Relaxed structures: CH2Br2

In CH2Br2, every C atom was replaced by Si, Ge or Sn. Each began in the structure of CH2Br2, and the atoms and the lattice relaxed within its symmetry.

CH2Br2 (C2/c), relaxed in r2SCAN+D3(BJ) (our DFT code):
{"group": "C2/c", "cell": {"a": 12.071, "b": 4.395, "c": 14.587, "beta": 110.18}, "sites": [["Br", "8f", 0.0748, 0.2946, 0.626], ["Br", "8f", 0.1559, 0.1915, 0.3677], ["C", "8f", 0.2019, 0.458, 0.1142], ["H", "8f", 0.1724, 0.3631, 0.0412], ["H", "8f", 0.223, 0.2868, 0.171]]}

CH2Br2 (C2/c), relaxed in rVV10 (our DFT code):
{"group": "C2/c", "cell": {"a": 11.942, "b": 4.383, "c": 14.444, "beta": 109.9}, "sites": [["Br", "8f", 0.0701, 0.2935, 0.6268], ["Br", "8f", 0.1543, 0.1946, 0.3672], ["C", "8f", 0.2003, 0.4551, 0.1142], ["H", "8f", 0.1705, 0.3614, 0.0398], ["H", "8f", 0.2217, 0.2818, 0.1717]]}

CH2Br2 (C2/c), relaxed in r2SCAN+D3(BJ)-ATM (our DFT code):
{"group": "C2/c", "cell": {"a": 12.106, "b": 4.407, "c": 14.667, "beta": 110.29}, "sites": [["Br", "8f", 0.0755, 0.2944, 0.6262], ["Br", "8f", 0.156, 0.1918, 0.3678], ["C", "8f", 0.2021, 0.4591, 0.1142], ["H", "8f", 0.1724, 0.365, 0.0414], ["H", "8f", 0.2233, 0.2879, 0.1706]]}

CH2Br2 (C2/c), relaxed in HSE06+D3 (VASP):
{"group": "C2/c", "cell": {"a": 12.228, "b": 4.561, "c": 15.261, "beta": 110.57}, "sites": [["Br", "8f", 0.0774, 0.3032, 0.6277], ["Br", "8f", 0.1592, 0.181, 0.3678], ["C", "8f", 0.2002, 0.4609, 0.1133], ["H", "8f", 0.1695, 0.3756, 0.0424], ["H", "8f", 0.2206, 0.2886, 0.1655]]}

CH2Br2 (C2/c), relaxed in LDA (CP2K):
{"group": "C2/c", "cell": {"a": 11.677, "b": 4.237, "c": 13.922, "beta": 110.46}, "sites": [["Br", "8f", 0.0692, 0.2907, 0.6273], ["Br", "8f", 0.1532, 0.1978, 0.3677], ["C", "8f", 0.2002, 0.4493, 0.1139], ["H", "8f", 0.1679, 0.3506, 0.0363], ["H", "8f", 0.2235, 0.2694, 0.174]]}

SiH2Br2 (C2/c), relaxed in r2SCAN+D3(BJ) (our DFT code):
{"group": "C2/c", "cell": {"a": 13.36, "b": 4.537, "c": 15.691, "beta": 110.5}, "sites": [["Br", "8f", 0.0698, 0.2683, 0.6141], ["Br", "8f", 0.1504, 0.2212, 0.3688], ["H", "8f", 0.1771, 0.2837, 0.0321], ["H", "8f", 0.2339, 0.2657, 0.1999], ["Si", "8f", 0.2066, 0.4493, 0.1179]]}

SiH2Br2 (C2/c), relaxed in rVV10 (our DFT code):
{"group": "C2/c", "cell": {"a": 13.192, "b": 4.505, "c": 15.53, "beta": 110.63}, "sites": [["Br", "8f", 0.0662, 0.2662, 0.615], ["Br", "8f", 0.1465, 0.2234, 0.3676], ["H", "8f", 0.1757, 0.2804, 0.0297], ["H", "8f", 0.2344, 0.2574, 0.2009], ["Si", "8f", 0.2063, 0.4439, 0.1177]]}

SiH2Br2 (C2/c), relaxed in r2SCAN+D3(BJ)-ATM (our DFT code):
{"group": "C2/c", "cell": {"a": 13.387, "b": 4.556, "c": 15.758, "beta": 110.35}, "sites": [["Br", "8f", 0.07, 0.2673, 0.6138], ["Br", "8f", 0.1509, 0.2221, 0.3693], ["H", "8f", 0.1774, 0.2855, 0.0327], ["H", "8f", 0.2336, 0.2691, 0.1996], ["Si", "8f", 0.2066, 0.4513, 0.1179]]}

SiH2Br2 (C2/c), relaxed in LDA (CP2K):
{"group": "C2/c", "cell": {"a": 13.091, "b": 4.153, "c": 14.992, "beta": 110.46}, "sites": [["Br", "8f", 0.066, 0.2606, 0.6148], ["Br", "8f", 0.1488, 0.2313, 0.3706], ["H", "8f", 0.1744, 0.2476, 0.0266], ["H", "8f", 0.2369, 0.2403, 0.2071], ["Si", "8f", 0.2057, 0.4234, 0.1175]]}

GeH2Br2 (C2/c), relaxed in r2SCAN+D3(BJ) (our DFT code):
{"group": "C2/c", "cell": {"a": 13.481, "b": 4.518, "c": 15.735, "beta": 110.42}, "sites": [["Br", "8f", 0.0657, 0.2685, 0.6165], ["Br", "8f", 0.1513, 0.2212, 0.3709], ["Ge", "8f", 0.2035, 0.4261, 0.1167], ["H", "8f", 0.1708, 0.2675, 0.0266], ["H", "8f", 0.2342, 0.2487, 0.2033]]}

GeH2Br2 (C2/c), relaxed in rVV10 (our DFT code):
{"group": "C2/c", "cell": {"a": 13.348, "b": 4.477, "c": 15.571, "beta": 110.72}, "sites": [["Br", "8f", 0.062, 0.2687, 0.6181], ["Br", "8f", 0.147, 0.2213, 0.3701], ["Ge", "8f", 0.2031, 0.4158, 0.1165], ["H", "8f", 0.1681, 0.2572, 0.0234], ["H", "8f", 0.2358, 0.2349, 0.2054]]}

GeH2Br2 (C2/c), relaxed in r2SCAN+D3(BJ)-ATM (our DFT code):
{"group": "C2/c", "cell": {"a": 13.509, "b": 4.535, "c": 15.805, "beta": 110.45}, "sites": [["Br", "8f", 0.0661, 0.2676, 0.6163], ["Br", "8f", 0.1514, 0.2221, 0.3709], ["Ge", "8f", 0.2036, 0.4281, 0.1167], ["H", "8f", 0.1711, 0.2697, 0.027], ["H", "8f", 0.2342, 0.2512, 0.203]]}

GeH2Br2 (C2/c), relaxed in HSE06+D3 (VASP):
{"group": "C2/c", "cell": {"a": 13.671, "b": 4.735, "c": 16.528, "beta": 110.67}, "sites": [["Br", "8f", 0.0687, 0.2664, 0.6162], ["Br", "8f", 0.1531, 0.2213, 0.3699], ["Ge", "8f", 0.2038, 0.4412, 0.1172], ["H", "8f", 0.1719, 0.2898, 0.031], ["H", "8f", 0.2329, 0.2661, 0.1988]]}

GeH2Br2 (C2/c), relaxed in LDA (CP2K):
{"group": "C2/c", "cell": {"a": 13.115, "b": 4.222, "c": 15.04, "beta": 110.76}, "sites": [["Br", "8f", 0.0623, 0.2746, 0.6191], ["Br", "8f", 0.15, 0.2155, 0.3729], ["Ge", "8f", 0.2016, 0.392, 0.116], ["H", "8f", 0.165, 0.2299, 0.0208], ["H", "8f", 0.2378, 0.22, 0.2092]]}

SnH2Br2 (C2/c), relaxed in r2SCAN+D3(BJ) (our DFT code):
{"group": "C2/c", "cell": {"a": 14.104, "b": 4.395, "c": 14.887, "beta": 90.02}, "sites": [["Br", "8f", 0.0482, 0.0144, 0.3753], ["Br", "8f", 0.2344, 0.0063, 0.1245], ["H", "8f", 0.0938, 0.4777, 0.7275], ["H", "8f", 0.094, 0.4804, 0.5203], ["Sn", "8f", 0.0951, 0.3666, 0.1241]]}

SnH2Br2 (C2/c), relaxed in rVV10 (our DFT code):
{"group": "C2/c", "cell": {"a": 14.051, "b": 4.345, "c": 14.686, "beta": 90.16}, "sites": [["Br", "8f", 0.0494, 0.017, 0.3754], ["Br", "8f", 0.2394, 0.0077, 0.1249], ["H", "8f", 0.096, 0.469, 0.5163], ["H", "8f", 0.0962, 0.4676, 0.7323], ["Sn", "8f", 0.0975, 0.3863, 0.1244]]}

SnH2Br2 (C2/c), relaxed in r2SCAN+D3(BJ)-ATM (our DFT code):
{"group": "C2/c", "cell": {"a": 14.136, "b": 4.412, "c": 14.939, "beta": 90.03}, "sites": [["Br", "8f", 0.0479, 0.015, 0.3753], ["Br", "8f", 0.2341, 0.0066, 0.1247], ["H", "8f", 0.0938, 0.4784, 0.727], ["H", "8f", 0.0941, 0.4814, 0.5209], ["Sn", "8f", 0.0952, 0.3649, 0.1242]]}

SnH2Br2 (C2/c), relaxed in HSE06+D3 (VASP):
{"group": "C2/c", "cell": {"a": 14.289, "b": 4.602, "c": 15.539, "beta": 90.17}, "sites": [["Br", "8f", 0.0438, 0.0206, 0.3753], ["Br", "8f", 0.2343, 0.0108, 0.125], ["H", "8f", 0.0965, 0.4871, 0.7209], ["H", "8f", 0.0966, 0.4917, 0.5268], ["Sn", "8f", 0.0972, 0.3478, 0.1242]]}

SnH2Br2 (C2/c), relaxed in LDA (CP2K):
{"group": "C2/c", "cell": {"a": 13.757, "b": 4.139, "c": 14.187, "beta": 90.04}, "sites": [["Br", "8f", 0.0489, 0.0237, 0.3754], ["Br", "8f", 0.2388, 0.0128, 0.1255], ["H", "8f", 0.095, 0.449, 0.7352], ["H", "8f", 0.0954, 0.4498, 0.514], ["Sn", "8f", 0.0985, 0.4139, 0.1247]]}
